Relaxed structures: Mg2Cu3Zn

In Mg2Cu3Zn, every Cu atom was replaced by Ag, Pt or Au. Each began in the structure of Mg2Cu3Zn, and the atoms and the lattice relaxed within its symmetry.

Mg2Ag3Zn (R-3m), held on the lattice of Mg2Cu3Zn, relaxed in PBE (Quantum ESPRESSO):
{"group": "R-3m", "cell": {"a": 5.042, "c": 12.125}, "sites": [["Ag", "9d", 0, 0.5, 0.5], ["Mg", "6c", 0, 0, 0.3749], ["Zn", "3a", 0, 0, 0]]}
